Orthorhombic CuIrNi2Al4 from first principles

CuIrNi2Al4 was derived from RuIrNi2Al4 (Pmm2; itself made from NiAl by substitution) by replacing Ru by Cu.

Method
r2SCAN: meta-GGA DFT (VASP), gave the structure
MACE-MPA-0: machine-learned potential, relaxed for itself

Computing times, on virtual CPUs of a shared Intel Xeon server
Method | k-points | One run
r2SCAN (VASP) | 12×9×5 | 3.6 min on 4 CPUs
TPSS (VASP) | 12×9×5 | 9.4 min on 2 CPUs
MACE-MPA-0 | n/a | under 1 s on 1 CPU
One run is the wall time to compute the 8-atom cell from scratch, at fixed geometry with those k-points, plus any analysis of its bands, orbitals and charges, which differs between methods.

The properties listed below are for a state with no moment on Ni. The density of states is a broadened average over interpolated bands, and can be 20% or more from the value at the Fermi level itself.

Structure
The crystal is orthorhombic (Pmm2). Its primitive cell in fractional coordinates:
a, b, c = 2.92, 4.14, 8.27 Å; α, β, γ = 90°, 90°, 90°
Al 0.5 0 0.7447
Al 0.5 0.5 0.5079
Al 0.5 0 0.2601
Al 0.5 0.5 0.9891
Ni 0 0.5 0.7475
Ni 0 0 0.5033
Cu 0 0 0.9991
Ir 0 0.5 0.2483

Properties
Formation energy (eV/atom): r2SCAN gives −0.673, MACE-MPA-0 gives −0.616
Volume per atom (Å³): r2SCAN gives 12.50, MACE-MPA-0 gives 12.73
Bulk modulus (GPa): MACE-MPA-0 gives 181
Density of states at E_F (states/eV per atom): r2SCAN gives 0.27

It has no band gap in r2SCAN, and the states at the Fermi level are mainly Ni d and Ir d.

Stability
At 0 K, MACE-MPA-0 finds no imaginary vibration in a supercell of 64 atoms.